Relaxed structures: La2O3

Shear strain was applied to La2O3 between [0001] and [11-20]. The strain is the decrease of the right angle between them, in hundredths of a radian. Only the atoms relaxed in the strained cells.

La2O3 (P-3m1), relaxed in vdW-DF3-opt2 (Quantum ESPRESSO):
{"group": "P-3m1", "cell": {"a": 3.934, "c": 6.092}, "sites": [["La", "2d", "1/3", "2/3", 0.245], ["O", "1a", 0, 0, 0], ["O", "2d", "1/3", "2/3", 0.6466]]}

La2O3 (P-3m1), relaxed in PBEsol+D3 (SIESTA):
{"group": "P-3m1", "cell": {"a": 3.909, "c": 5.979}, "sites": [["La", "2d", "1/3", "2/3", 0.2435], ["O", "1a", 0, 0, 0], ["O", "2d", "1/3", "2/3", 0.6469]]}

La2O3 (P-3m1), +1.2% shear strain between [0001] and [11-20], relaxed in r2SCAN (VASP):
{"group": "P-1", "cell": {"a": 3.931, "b": 3.931, "c": 6.12, "alpha": 90.34, "beta": 90.34, "gamma": 120.0}, "sites": [["La", "2i", 0.3311, 0.6643, 0.2462], ["O", "1a", 0, 0, 0], ["O", "2i", 0.3336, 0.667, 0.6462]]}

La2O3 (P-3m1), +1.2% shear strain between [0001] and [11-20], relaxed in PBEsol (VASP):
{"group": "P-1", "cell": {"a": 3.905, "b": 3.905, "c": 6.036, "alpha": 90.34, "beta": 90.34, "gamma": 120.0}, "sites": [["La", "2i", 0.3313, 0.6646, 0.2453], ["O", "1a", 0, 0, 0], ["O", "2i", 0.3335, 0.6669, 0.6461]]}

La2O3 (P-3m1), +2.4% shear strain between [0001] and [11-20], relaxed in r2SCAN (VASP):
{"group": "P-1", "cell": {"a": 3.931, "b": 3.931, "c": 6.121, "alpha": 90.69, "beta": 90.69, "gamma": 120.0}, "sites": [["La", "2i", 0.329, 0.6621, 0.2462], ["O", "1a", 0, 0, 0], ["O", "2i", 0.3338, 0.6672, 0.6461]]}

La2O3 (P-3m1), +2.4% shear strain between [0001] and [11-20], relaxed in PBEsol (VASP):
{"group": "P-1", "cell": {"a": 3.905, "b": 3.905, "c": 6.036, "alpha": 90.69, "beta": 90.69, "gamma": 120.0}, "sites": [["La", "2i", 0.3292, 0.6624, 0.2454], ["O", "1a", 0, 0, 0], ["O", "2i", 0.3338, 0.6671, 0.646]]}

La2O3 (P-3m1), +3.6% shear strain between [0001] and [11-20], relaxed in r2SCAN (VASP):
{"group": "P-1", "cell": {"a": 3.931, "b": 3.931, "c": 6.121, "alpha": 91.03, "beta": 91.03, "gamma": 119.99}, "sites": [["La", "2i", 0.3269, 0.6599, 0.2463], ["O", "1a", 0, 0, 0], ["O", "2i", 0.3341, 0.6675, 0.6461]]}

La2O3 (P-3m1), +3.6% shear strain between [0001] and [11-20], relaxed in PBEsol (VASP):
{"group": "P-1", "cell": {"a": 3.905, "b": 3.905, "c": 6.037, "alpha": 91.03, "beta": 91.03, "gamma": 119.99}, "sites": [["La", "2i", 0.3272, 0.6603, 0.2455], ["O", "1a", 0, 0, 0], ["O", "2i", 0.334, 0.6673, 0.646]]}

La2O3 (P-3m1), +3.6% shear strain between [0001] and [11-20], relaxed in vdW-DF3-opt2 (Quantum ESPRESSO):
{"group": "P-1", "cell": {"a": 3.934, "b": 3.934, "c": 6.093, "alpha": 91.03, "beta": 91.03, "gamma": 119.99}, "sites": [["La", "2i", 0.3277, 0.6608, 0.2452], ["O", "1a", 0, 0, 0], ["O", "2i", 0.3337, 0.667, 0.6466]]}

La2O3 (P-3m1), +3.6% shear strain between [0001] and [11-20], relaxed in PBEsol+D3 (SIESTA):
{"group": "P-1", "cell": {"a": 3.909, "b": 3.909, "c": 5.98, "alpha": 91.03, "beta": 91.03, "gamma": 119.99}, "sites": [["La", "2i", 0.3286, 0.6618, 0.2436], ["O", "1a", 0, 0, 0], ["O", "2i", 0.3333, 0.6665, 0.647]]}
